Crystal record: Nb6CN5 (P-3m1)

Nb6CN5 was derived from Ti6CN5 (P-3m1; itself made from TiN by substitution) by replacing Ti by Nb.

How was it computed?
r2SCAN: meta-GGA DFT (our DFT code), gave the structure
HSE06: hybrid DFT (our DFT code), relaxed for itself
PBEsol: plane-wave DFT (our DFT code), relaxed for itself

Computing times, on virtual CPUs of a shared AMD EPYC server
Method | k-points | One run
r2SCAN (our DFT code) | 13×13×2 | 49 s on 1 CPU
PBEsol (our DFT code) | 13×13×2 | 46 s on 1 CPU
mBEEF (VASP) | 13×13×2 | not given
r2SCAN+SOC (our DFT code) | 13×13×2 | 1.9 min on 1 CPU
HSE06 (our DFT code) | 12×12×2 | 54 s on 6 CPUs
One run is the wall time to compute the 12-atom cell from scratch, at fixed geometry with those k-points, plus any analysis of its bands, orbitals and charges, which differs between methods.

A machine-learned potential finds that this structure, once disturbed, distorts and gains at least 39 meV per atom. The formation energy's elemental references include diamond-cubic C. HSE06 tends to make a metal's bands too wide and its moments too large, so a GGA is often nearer to measurement. The density of states is a broadened average over interpolated bands, and can be 20% or more from the value at the Fermi level itself.

What does the calculation predict?
Formation energy (eV/atom): r2SCAN gives −1.054, HSE06 gives −0.990, PBEsol gives −1.086
Volume per atom (Å³): r2SCAN gives 10.84, HSE06 gives 10.65, PBEsol gives 10.61
Bulk modulus (GPa): PBEsol gives 325
Density of states within 0.4 eV of E_F (states/eV per atom): r2SCAN gives 0.43, HSE06 gives 0.34, PBEsol gives 0.44

It has no band gap in r2SCAN, and the states at the Fermi level are mainly Nb d. It has none in HSE06 either.

What is known of its stability?
At 0 K, PBEsol finds no imaginary vibration at the zone centre, though the machine-learned potential PET-OMat-S finds it unstable, with imaginary vibration in a supercell of 48 atoms (down to 198i cm⁻¹).

Where are the atoms?
The crystal is trigonal (P-3m1). Its primitive cell in extended XYZ format, in Å:
12
Lattice="3.1274 0 0 -1.5637 2.7084 0 0 0 15.3618" pbc="T T T"
C 0 0 0
N 0 1.806 2.609
N 1.564 0.903 12.753
N 0 1.806 10.211
N 0 0 7.681
N 1.564 0.903 5.151
Nb 0 0 3.905
Nb 1.564 0.903 1.219
Nb 0 1.806 14.143
Nb 0 0 11.457
Nb 1.564 0.903 8.98
Nb 0 1.806 6.382